Relaxed structures: CoPd7

In CoPd7, every Pd atom was replaced by Ni, Pt or Au. Each began in the structure of CoPd7, and the atoms and the lattice relaxed within its symmetry.

CoAu7 (I4/mmm), held on the lattice of CoPd7, spin-polarized, relaxed in PBEsol (VASP):
{"group": "I4/mmm", "cell": {"a": 3.833, "c": 15.39}, "sites": [["Au", "2b", 0, 0, 0.5], ["Au", "4e", 0, 0, 0.2504], ["Au", "8g", 0, 0.5, 0.1199], ["Co", "2a", 0, 0, 0]]}
